Relaxed structures: Ca2IrRh3

In Ca2IrRh3, one Ir atom in 4 was replaced by Mn or Pt. All runs used one cell of 24 atoms, in which the atoms and the lattice relaxed.

Mn substituting for Ir in Ca2IrRh3 (R-3m), 1 in 4, spin-polarized, relaxed in r2SCAN (VASP):
{"group": "R-3m", "cell": {"a": 10.758, "c": 12.793}, "sites": [["Ca", "6c", 0, 0, 0.3755], ["Ca", "18h", 0.0044, 0.5022, 0.3745], ["Ir", "9e", 0, 0.5, 0], ["Mn", "3a", 0, 0, 0], ["Rh", "18g", 0, 0.248, 0.5], ["Rh", "18h", 0.0825, 0.165, 0.168]]}

Mn substituting for Ir in Ca2IrRh3 (R-3m), 1 in 4, spin-polarized, relaxed in PBEsol (GPAW):
{"group": "R-3m", "cell": {"a": 10.69, "c": 12.676}, "sites": [["Ca", "6c", 0, 0, 0.3746], ["Ca", "18h", 0.0039, 0.5019, 0.3749], ["Ir", "9e", 0, 0.5, 0], ["Mn", "3a", 0, 0, 0], ["Rh", "18g", 0, 0.2479, 0.5], ["Rh", "18h", 0.0827, 0.1655, 0.1659]]}

Pt substituting for Ir in Ca2IrRh3 (R-3m), 1 in 4, relaxed in r2SCAN (VASP):
{"group": "R-3m", "cell": {"a": 10.661, "c": 13.0}, "sites": [["Ca", "6c", 0, 0, 0.3753], ["Ca", "18h", 0.0009, 0.5004, 0.6256], ["Ir", "9e", 0, 0.5, 0], ["Pt", "3a", 0, 0, 0], ["Rh", "18g", 0, 0.2478, 0.5], ["Rh", "18h", 0.0826, 0.1652, 0.1709]]}

Pt substituting for Ir in Ca2IrRh3 (R-3m), 1 in 4, relaxed in PBEsol (GPAW):
{"group": "R-3m", "cell": {"a": 10.608, "c": 12.903}, "sites": [["Ca", "6c", 0, 0, 0.3755], ["Ca", "18h", 0.0009, 0.5004, 0.6256], ["Ir", "9e", 0, 0.5, 0], ["Pt", "3a", 0, 0, 0], ["Rh", "18g", 0, 0.2483, 0.5], ["Rh", "18h", 0.0827, 0.1653, 0.1708]]}
